Relaxed structures: NbO2

In NbO2, every Nb atom was replaced by Ti or V. Each began in the structure of NbO2, and the atoms and the lattice relaxed within its symmetry.

TiO2 (I41/amd), held on the lattice of NbO2, relaxed in PBEsol (GPAW):
{"group": "I4_1/amd", "origin": 2, "cell": {"a": 3.995, "c": 8.695}, "sites": [["O", "8e", 0, 0.25, 0.0954], ["Ti", "4a", 0, 0.25, 0.875]]}
